Relaxed structures: WMo3S4Se4

One point defect at a time was put into WMo3S4Se4: Se-on-S antisite (site 2 of 4); Se vacancy (site 1 of 4). The perfect cell has 36 atoms. Its lattice was held, and the atoms relaxed.

A neutral Se-on-S antisite (site 2 of 4) in WMo3S4Se4 (P3m1), 36-atom cell, relaxed in PBE+D3(BJ) (VASP):
{"group": "P31m", "cell": {"a": 5.562, "c": 24.854}, "sites": [["Mo", "1a", 0, 0, 0.1257], ["Mo", "1a", 0, 0, 0.6189], ["Mo", "2b", "1/3", "2/3", 0.1255], ["Mo", "2b", "1/3", "2/3", 0.6188], ["Mo", "3c", 0, 0.3333, 0.8776], ["S", "1a", 0, 0, 0.4402], ["S", "1a", 0, 0, 0.9392], ["S", "2b", "1/3", "2/3", 0.3162], ["S", "2b", "1/3", "2/3", 0.4416], ["S", "2b", "1/3", "2/3", 0.9392], ["S", "3c", 0, 0.3332, 0.5573], ["Se", "1a", 0, 0, 0.3097], ["Se", "1a", 0, 0, 0.8088], ["Se", "2b", "1/3", "2/3", 0.8088], ["Se", "3c", 0, 0.333, 0.0572], ["Se", "3c", 0, 0.3334, 0.6877], ["Se", "3c", 0, 0.3344, 0.1939], ["W", "3c", 0, 0.337, 0.3788]]}

A neutral Se vacancy (site 1 of 4) in WMo3S4Se4 (P3m1), 36-atom cell, relaxed in PBE+D3(BJ) (VASP):
{"group": "P31m", "cell": {"a": 5.562, "c": 24.854}, "sites": [["Mo", "1a", 0, 0, 0.8777], ["Mo", "2b", "1/3", "2/3", 0.8777], ["Mo", "3c", 0, 0.6667, 0.6181], ["Mo", "3c", 0, 0.6721, 0.1272], ["S", "1a", 0, 0, 0.5565], ["S", "2b", "1/3", "2/3", 0.5565], ["S", "3c", 0, 0.6667, 0.4394], ["S", "3c", 0, 0.6668, 0.9393], ["S", "3c", 0, 0.6671, 0.3143], ["Se", "1a", 0, 0, 0.0592], ["Se", "1a", 0, 0, 0.6869], ["Se", "2b", "1/3", "2/3", 0.0595], ["Se", "2b", "1/3", "2/3", 0.1957], ["Se", "2b", "1/3", "2/3", 0.6869], ["Se", "3c", 0, 0.6666, 0.8089], ["W", "1a", 0, 0, 0.3769], ["W", "2b", "1/3", "2/3", 0.3768]]}
